Relaxed structures: Sc2RuNi

Films of Sc2RuNi with (110) faces were cut to different thicknesses. Each has the bulk's composition, and bare surfaces. The in-plane lattice was held at the bulk's, and all atoms relaxed.

Sc2RuNi (Fm-3m), relaxed in r2SCAN+rVV10:
{"group": "Fm-3m", "cell": {"a": 6.316}, "sites": [["Ni", "4a", 0, 0, 0], ["Ru", "4b", 0, 0, 0.5], ["Sc", "8c", 0.25, 0.25, 0.25]]}

The (110) surface of Sc2RuNi (Fm-3m), 4.4 Å film, relaxed in r2SCAN:
8
Lattice="4.4809 0 0 0 6.3369 0 0 0 15.2223" pbc="T T F"
Sc 0 1.599 6.433
Sc 0 4.738 6.433
Ru 2.24 0 6.753
Ni 2.24 3.168 6.757
Ni 0 0 8.465
Ru 0 3.168 8.47
Sc 2.24 1.57 8.79
Sc 2.24 4.767 8.79

The (110) surface of Sc2RuNi (Fm-3m), 4.4 Å film, relaxed in PBEsol:
8
Lattice="4.4441 0 0 0 6.2849 0 0 0 15.2223" pbc="T T F"
Sc 0 1.582 6.43
Sc 0 4.703 6.43
Ru 2.222 0 6.772
Ni 2.222 3.142 6.771
Ni 0 0 8.451
Ru 0 3.142 8.45
Sc 2.222 1.561 8.792
Sc 2.222 4.724 8.792

The (110) surface of Sc2RuNi (Fm-3m), 4.4 Å film, relaxed in r2SCAN+rVV10:
8
Lattice="4.466 0 0 0 6.3159 0 0 0 15.2223" pbc="T T F"
Sc 0 1.593 6.425
Sc 0 4.723 6.425
Ru 2.233 0 6.757
Ni 2.233 3.158 6.762
Ni 0 0 8.461
Ru 0 3.158 8.465
Sc 2.233 1.565 8.797
Sc 2.233 4.751 8.797

The (110) surface of Sc2RuNi (Fm-3m), 6.7 Å film, relaxed in r2SCAN:
12
Lattice="4.4809 0 0 0 6.3369 0 0 0 17.4447" pbc="T T F"
Sc 0 1.564 6.454
Sc 0 4.773 6.454
Ru 2.24 0 6.595
Ni 2.24 3.168 6.69
Ni 0 0 8.722
Sc 2.24 1.551 8.722
Ru 0 3.168 8.722
Sc 2.24 4.786 8.722
Ru 2.24 0 10.849
Ni 2.24 3.168 10.754
Sc 0 1.564 10.991
Sc 0 4.773 10.991

The (110) surface of Sc2RuNi (Fm-3m), 6.7 Å film, relaxed in PBEsol:
12
Lattice="4.4441 0 0 0 6.2849 0 0 0 17.4447" pbc="T T F"
Sc 0 1.551 6.469
Sc 0 4.734 6.469
Ru 2.222 0 6.616
Ni 2.222 3.142 6.705
Ni 0 0 8.722
Sc 2.222 1.54 8.722
Ru 0 3.142 8.722
Sc 2.222 4.745 8.722
Ni 2.222 3.142 10.739
Ru 2.222 0 10.829
Sc 0 1.551 10.976
Sc 0 4.734 10.976

The (110) surface of Sc2RuNi (Fm-3m), 6.7 Å film, relaxed in r2SCAN+rVV10:
12
Lattice="4.466 0 0 0 6.3159 0 0 0 17.4447" pbc="T T F"
Sc 0 1.56 6.452
Sc 0 4.756 6.452
Ru 2.233 0 6.601
Ni 2.233 3.158 6.695
Ni 0 0 8.722
Sc 2.233 1.548 8.722
Ru 0 3.158 8.722
Sc 2.233 4.768 8.722
Ni 2.233 3.158 10.75
Ru 2.233 0 10.844
Sc 0 1.56 10.992
Sc 0 4.756 10.992

The (110) surface of Sc2RuNi (Fm-3m), 8.9 Å film, relaxed in r2SCAN:
16
Lattice="4.4809 0 0 0 6.3369 0 0 0 19.667" pbc="T T F"
Sc 0 1.583 6.433
Sc 0 4.754 6.433
Ru 2.24 0 6.627
Ni 2.24 3.168 6.688
Ru 0 3.168 8.642
Ni 0 0 8.667
Sc 2.24 1.567 8.719
Sc 2.24 4.77 8.719
Sc 0 1.601 10.948
Sc 0 4.735 10.948
Ru 2.24 0 11.025
Ni 2.24 3.168 11
Ni 0 0 12.979
Ru 0 3.168 13.04
Sc 2.24 1.585 13.234
Sc 2.24 4.752 13.234

The (110) surface of Sc2RuNi (Fm-3m), 8.9 Å film, relaxed in PBEsol:
16
Lattice="4.4441 0 0 0 6.2849 0 0 0 19.667" pbc="T T F"
Sc 0 1.567 6.452
Sc 0 4.718 6.452
Ru 2.222 0 6.662
Ni 2.222 3.142 6.715
Ru 0 3.142 8.643
Ni 0 0 8.67
Sc 2.222 1.554 8.733
Sc 2.222 4.73 8.733
Sc 0 1.588 10.934
Sc 0 4.697 10.934
Ru 2.222 0 11.024
Ni 2.222 3.142 10.997
Ni 0 0 12.952
Ru 0 3.142 13.005
Sc 2.222 1.576 13.215
Sc 2.222 4.709 13.215

The (110) surface of Sc2RuNi (Fm-3m), 8.9 Å film, relaxed in r2SCAN+rVV10:
16
Lattice="4.466 0 0 0 6.3159 0 0 0 19.667" pbc="T T F"
Sc 0 1.579 6.433
Sc 0 4.737 6.433
Ru 2.233 0 6.636
Ni 2.233 3.158 6.696
Ru 0 3.158 8.648
Ni 0 0 8.671
Sc 2.233 1.563 8.724
Sc 2.233 4.753 8.724
Sc 0 1.595 10.943
Sc 0 4.721 10.943
Ru 2.233 0 11.019
Ni 2.233 3.158 10.996
Ni 0 0 12.971
Ru 0 3.158 13.031
Sc 2.233 1.579 13.234
Sc 2.233 4.737 13.234
